La2Ru2Al2C (C2/m)

The starting structure is a calculated one from the Alexandria database (agm004544930).

We optimised the atoms and lattice with plane-wave PBEsol in our DFT code, keeping the symmetry. We then ran the hybrid HSE03 (our DFT code) on the result. For comparison we relaxed it with the machine-learned potential PET-OMat-S.

Computing times, on virtual CPUs of a shared AMD EPYC server
Method | k-points | One run
PBEsol (our DFT code) | 10×10×7 | 52 s on 2 CPUs
v2-sregTM (VASP) | 10×10×7 | not given
r2SCAN (VASP) | 10×10×7 | not given
r2SCAN+SOC (VASP) | 10×10×7 | not given
HSE03 (our DFT code) | 8×8×6 | 5.6 min on 6 CPUs
PET-OMat-S | n/a | under 1 s on 1 CPU
PBEsol+DMFT (w2dynamics) | 10×10×10 | not given
One run is the wall time to compute the 7-atom cell from scratch, at fixed geometry with those k-points, plus any analysis of its bands, orbitals and charges, which differs between methods. DMFT's k-points and times are for primitive cells, which can have fewer atoms, and one run covers its bands and all the iterations of its loop.

The formation energy's elemental references include diamond-cubic C. HSE03 tends to make a metal's bands too wide and its moments too large, so a GGA is often nearer to measurement. HSE03 is the screened hybrid HSE with about the range that was first printed for it, which is shorter than HSE06's. The density of states is a broadened average over interpolated bands, and can be 20% or more from the value at the Fermi level itself.

Method | Formation energy (eV/atom) | Volume per atom (Å³) | Bulk modulus (GPa) | Density of states at E_F (states/eV per atom)
PBEsol | −0.439 | 19.47 | n/a | 0.60
HSE03 | n/a | n/a | n/a | 0.49
PET-OMat-S | −0.495 | 20.29 | 81 | n/a

It has no band gap in PBEsol, and the states at the Fermi level are mainly La d, Ru d and Al p. It has none in HSE03 either. PBEsol in the program GPAW has no result, as it didn't converge within the allowed steps. Dynamical mean-field theory (PBEsol+DMFT in w2dynamics; U = 4.7 eV and J = 0.62 eV on Ru d; no 4f states) describes the paramagnet at 600 K. Such results depend on U and J. The paramagnet is a Fermi liquid. It has a mass enhancement of 1.0 and no large unscreened d moment.

At 0 K, PET-OMat-S finds no imaginary vibration in a supercell of 56 atoms.

data_La2Ru2Al2C
_symmetry_space_group_name_H-M 'C2/m'
_symmetry_Int_Tables_number 12
_cell_length_a 11.113
_cell_length_b 4.296
_cell_length_c 7.443
_cell_angle_alpha 90
_cell_angle_beta 129.9
_cell_angle_gamma 90
loop_
_atom_site_label
_atom_site_fract_x
_atom_site_fract_y
_atom_site_fract_z
C1 0 0 0
Al1 0.1624 0 0.6013
Ru1 0.1957 0 0.3012
La1 0.4406 0 0.1705